Crystal record: WTaSe4 (P-3m1)

This crystal was built from WReS4 (P-3m1; itself made from WS2 by substitution) by replacing Re by Ta, then replacing S by Se.

rVV10: plane-wave DFT (our DFT code), gave the structure

Computing times, on virtual CPUs of a shared Intel Xeon (Granite Rapids) server
Method | k-points | One run
rVV10 (our DFT code) | 10×10×1 | 82 s on 1 CPU
r2SCAN (VASP) | 10×10×1 | not given
One run is the wall time to compute the 12-atom cell from scratch, at fixed geometry with those k-points, plus any analysis of its bands, orbitals and charges, which differs between methods.

The density of states is a broadened average over interpolated bands, and can be 20% or more from the value at the Fermi level itself. The geometry comes from the rVV10 functional, which tends to make lattice constants too large, by up to about 3%.

Property | rVV10
Formation energy (eV/atom) | −0.584
Volume per atom (Å³) | 22.17
Bulk modulus (GPa) | 50
Density of states within 0.4 eV of E_F (states/eV per atom) | 0.36
Shear modulus (GPa) | 27
Highest phonon at Γ (cm⁻¹) | 279

It has no band gap in rVV10, and the states at the Fermi level are mainly Ta d and Se p. Local-orbital LDA in the program SIESTA disagrees on the volume per atom, giving 20.27 Å³.

At 0 K, rVV10 finds no imaginary vibration at the zone centre.

{"space_group": "P-3m1 (No. 164)", "abc_angstrom": [3.426, 3.426, 26.178], "angles": [90, 90, 120], "sites": [["Se", "2d", 0.6667, 0.3333, 0.3088], ["Se", "2d", 0.3333, 0.6667, 0.0606], ["Se", "2d", 0.6667, 0.3333, 0.4399], ["Se", "2d", 0.3333, 0.6667, 0.1881], ["W", "2d", 0.6667, 0.3333, 0.1244], ["Ta", "2d", 0.3333, 0.6667, 0.3744]]}